Relaxed structures: Co3O4

Shear strain was applied to Co3O4 between [001] and [110]. The strain is the decrease of the right angle between them, in hundredths of a radian. Only the atoms relaxed in the strained cells.

Co3O4 (Fd-3m), +1.8% shear strain between [001] and [110], spin-polarized, relaxed in PBE (Quantum ESPRESSO):
{"group": "C2/m", "cell": {"a": 9.837, "b": 5.728, "c": 5.728, "beta": 124.58}, "sites": [["Co", "2a", 0, 0, 0], ["Co", "2c", 0, 0, 0.5], ["Co", "4e", 0.25, 0.25, 0], ["Co", "4i", 0.1249, 0.5, 0.3783], ["O", "4i", 0.2372, 0, 0.2113], ["O", "4i", 0.2375, 0, 0.7624], ["O", "8j", 0.0127, 0.2246, 0.7625]]}

Co3O4 (Fd-3m), +3.6% shear strain between [001] and [110], spin-polarized, relaxed in PBE (Quantum ESPRESSO):
{"group": "C2/m", "cell": {"a": 9.753, "b": 5.728, "c": 5.729, "beta": 123.88}, "sites": [["Co", "2a", 0, 0, 0], ["Co", "2c", 0, 0, 0.5], ["Co", "4f", 0.25, 0.25, 0.5], ["Co", "4i", 0.1248, 0.5, 0.8815], ["O", "4i", 0.2371, 0, 0.7106], ["O", "4i", 0.2377, 0, 0.2621], ["O", "8j", 0.0127, 0.2246, 0.2623]]}

Co3O4 (Fd-3m), +5.4% shear strain between [001] and [110], spin-polarized, relaxed in PBE (Quantum ESPRESSO):
{"group": "C2/m", "cell": {"a": 9.669, "b": 5.728, "c": 5.73, "beta": 123.19}, "sites": [["Co", "2a", 0, 0, 0], ["Co", "2c", 0, 0, 0.5], ["Co", "4e", 0.25, 0.25, 0], ["Co", "4i", 0.1245, 0.5, 0.3846], ["O", "4i", 0.237, 0, 0.2101], ["O", "4i", 0.2381, 0, 0.7618], ["O", "8j", 0.0127, 0.2246, 0.7622]]}
